Dy3Pd2Ni (P21/m)

The starting structure is Materials Project mp-1225399.

Method
VASP relaxed the atoms and the lattice in PBE, with PBE PAW potentials (Ni_pv, Pd, Dy_3), a 520 eV cutoff, Gaussian smearing of 0.1 eV and 5×6×3 k-points along the computed cell's own vectors. The spins are collinear and spin–orbit coupling is left out, so no moment has an orbital part. An atom's moment is the part within a sphere round it, so the atoms' moments needn't add up to the cell's.

Computing times, on virtual CPUs of a shared Intel Xeon server
Method | k-points | Work | Runs | Total CPU time
PBE (VASP) | 5×6×3 | 1 cell of 12 atoms, relaxed | 7 | 7.9 h
A total includes any relaxation, mostly from another method's geometry, and further runs for band edges, spin states, other properties or references, whose cells and meshes can differ.

The 4f electrons of Dy are frozen in the core, as in Dy³⁺, so no computed moment includes theirs. By Hund's rules the free ion has 10 μB, from spin and orbit together, and a crystal's field can lower that. The PBE formation energy is against the pure elements, each relaxed by the same method, and has no fitted corrections. In a test on known compounds, such values lay typically 0.05 eV per atom from measured enthalpies, and over 0.18 in one case of ten. It doesn't show whether the crystal is stable against other compounds.

Results
Property | Method and value
Net spin moment of the 12-atom cell, without the 4f electrons of Dy | PBE gives 0.00 μB
Formation energy | PBE gives −0.754 eV/atom
Volume | PBE gives 21.57 Å³ per atom

In PBE the state given has no atom with a moment of 0.1 μB or more, and no gap or one of under 0.1 eV. Its spins started with sizes of 1.5 μB on Ni. The crystal was first relaxed from a start with parallel spins, and two other patterns of signs were then tried at that geometry. Both ended with much the same moments as the first. An order that wasn't tried may lie lower. The relaxation kept the symmetry of the atoms and their starting spins. Any distortions of under 0.02 Å were then averaged out.

Structure
The crystal is monoclinic (P21/m). Its 12-atom cell in POSCAR format:
Dy3Pd2Ni
1.0
5.5312 0 0.0111
0 4.4684 0
-1.3215 0 10.471
Ni Pd Dy
2 4 6
Direct
0.2227 0.75 0.361
0.7773 0.25 0.639
0.3536 0.75 0.0288
0.6464 0.25 0.9712
0.0773 0.75 0.6909
0.9227 0.25 0.3091
0.5974 0.75 0.7825
0.4026 0.25 0.2175
0.8871 0.75 0.1243
0.1129 0.25 0.8757
0.7382 0.75 0.4569
0.2618 0.25 0.5431

Spin moments in μB, without the 4f electrons of Dy, in the same order of atoms:
PBE: 0.00 0.00 0.00 0.00 0.00 0.00 0.00 0.00 0.00 0.00 0.00 0.00